Crystal record: Y3InGa3AlN8 (C222)

This crystal was derived from Sc3In4AlN8 (C222; itself made from ScN by substitution) by replacing Sc by Y, then replacing 75% of the In by Ga in an ordered pattern.

How was it computed?
Structure relaxed by PBEsol in the program VASP. Relaxed separately: the machine-learned potential SevenNet-l3i5+D3(BJ).

Computing times, on virtual CPUs of a shared server
Method | k-points | One run
PBEsol (VASP) | 5×5×4 | 3.3 min on 4 CPUs
revTPSS (VASP) | 5×5×4 | 6.8 min on 4 CPUs
SevenNet-l3i5+D3(BJ) | n/a | 1 s on 1 CPU
One run is the wall time to compute the 16-atom cell from scratch, at fixed geometry with those k-points, plus any analysis of its bands, orbitals and charges, which differs between methods.

A machine-learned potential finds that this structure, once disturbed, distorts and gains at least 99 meV per atom.

Where are the atoms?
Orthorhombic, C222 (No. 21), with a = 6.602 Å, b = 8.573 Å, c = 6.630 Å
N 4h (0, 0.268, 1/2), 4g (0, 0.266, 0), 8l (0.260, 0.019, 0.260)
Al 2c (0, 1/2, 1/2)
Y 2a (0, 0, 0), 4k (1/4, 1/4, 0.740)
In 2d (0, 0, 1/2)
Ga 4k (1/4, 1/4, 0.255), 2b (0, 1/2, 0)

Y has 6 N at 2.28 to 2.44 Å; Al has 6 N at 1.99 to 2.25 Å; In has 6 N at 2.29 to 2.35 Å.

What does the calculation predict?
Band gap (eV): PBEsol gives 1.71
Formation energy (eV/atom): PBEsol gives −0.818, SevenNet-l3i5+D3(BJ) gives −0.834
Volume per atom (Å³): PBEsol gives 11.73, SevenNet-l3i5+D3(BJ) gives 11.81
Harmonic-mean electron mass (m_e): PBEsol gives 0.213
Harmonic-mean hole mass (m_e): PBEsol gives 0.47

In PBEsol the gap is direct; the valence edge is mainly N p.

What is known of its stability?
At 0 K, SevenNet-l3i5+D3(BJ) finds it unstable, with imaginary vibration at the zone centre (down to 105i cm⁻¹).